Relaxed structures: TiTaNi2Al4

Shear strain was applied to TiTaNi2Al4 between [001] and [010]. The strain is the decrease of the right angle between them, in hundredths of a radian. Only the atoms relaxed in the strained cells.

TiTaNi2Al4 (Pmm2), +0.75% shear strain between [001] and [010], relaxed in PBEsol (GPAW):
{"group": "Pm", "cell": {"a": 4.358, "b": 2.888, "c": 9.057, "beta": 90.43}, "sites": [["Al", "1a", 0.0025, 0, 0.5474], ["Al", "1a", 0.4995, 0, 0.2096], ["Al", "1a", 0.5017, 0, 0.7502], ["Al", "1b", 0.0004, 0.5, 0.2743], ["Ni", "1b", 0.0016, 0.5, 0.7642], ["Ni", "1b", 0.4957, 0.5, 0.9703], ["Ta", "1a", 0.9965, 0, 0.003], ["Ti", "1b", 0.5021, 0.5, 0.4811]]}

TiTaNi2Al4 (Pmm2), +1.5% shear strain between [001] and [010], relaxed in PBEsol (GPAW):
{"group": "Pm", "cell": {"a": 4.358, "b": 2.888, "c": 9.057, "beta": 90.86}, "sites": [["Al", "1a", 0.005, 0, 0.5474], ["Al", "1a", 0.4991, 0, 0.2096], ["Al", "1a", 0.5033, 0, 0.7502], ["Al", "1b", 0.0008, 0.5, 0.2742], ["Ni", "1b", 0.0029, 0.5, 0.7641], ["Ni", "1b", 0.4916, 0.5, 0.9704], ["Ta", "1a", 0.9931, 0, 0.0029], ["Ti", "1b", 0.5042, 0.5, 0.4811]]}

TiTaNi2Al4 (Pmm2), +2.25% shear strain between [001] and [010], relaxed in PBEsol (GPAW):
{"group": "Pm", "cell": {"a": 4.359, "b": 2.888, "c": 9.057, "beta": 91.29}, "sites": [["Al", "1a", 0.0073, 0, 0.5473], ["Al", "1a", 0.4989, 0, 0.2096], ["Al", "1a", 0.5046, 0, 0.7504], ["Al", "1b", 0.0013, 0.5, 0.2742], ["Ni", "1b", 0.0039, 0.5, 0.764], ["Ni", "1b", 0.4877, 0.5, 0.9706], ["Ta", "1a", 0.99, 0, 0.0028], ["Ti", "1b", 0.5062, 0.5, 0.4811]]}
